Sc2RuAlO6 (I4/m)

This crystal was derived from La2RuAlO6 (I4/m; itself made from LaAlO3 by substitution) by replacing La by Sc.

Method
Structure relaxed by PBE in a DFT program. Relaxed separately: the machine-learned potential MACE-MPA-0.

Computing times, on virtual CPUs of a shared Intel Xeon (Granite Rapids) server
Method | k-points | One run
PBE | 8×8×8 | 1.8 min on 1 CPU
HSE03 | 4×4×4 | 2.5 min on 2 CPUs
MACE-MPA-0 | n/a | under 1 s on 1 CPU
One run is the wall time to compute the 10-atom cell from scratch, at fixed geometry with those k-points, plus any analysis of its bands, orbitals and charges, which differs between methods.

A machine-learned potential finds that this structure, once disturbed, distorts and gains at least 207 meV per atom. The density of states is a broadened average over interpolated bands, and can be 20% or more from the value at the Fermi level itself. Bulk Sc2RuAlO6 was computed with parallel spins. At its relaxed geometry under PBE, the lower of two antiparallel starts ends within 15 meV per magnetic atom, so the true order is left open.

Structure
The crystal is tetragonal (I4/m). Its primitive cell in extended XYZ format, in Å:
10
Lattice="3.7104 0 3.7425 3.7104 0 -3.7425 -3.7104 3.7425 0" pbc="T T T"
O 3.71 0.633 1.947
O 0 3.109 -1.947
O 0 1.796 0.633
O 3.71 1.947 -0.633
O 5.641 0 0
O 1.78 0 0
Al 0 0 0
Ru 3.71 0 0
Sc 1.855 1.871 1.871
Sc 1.855 1.871 -1.871

Stability
At 0 K, MACE-MPA-0 finds it unstable, with imaginary vibration at the zone centre (down to 319i cm⁻¹).

Properties
Property | PBE | MACE-MPA-0
Formation energy (eV/atom) | −2.347 | −2.527
Spin moment per atom (μB) | 0.10 | n/a
Volume per atom (Å³) | 10.39 | 10.34
Density of states at E_F (states/eV per atom) | 0.43 | n/a

It has no band gap in PBE, and the states at the Fermi level are mainly Ru d.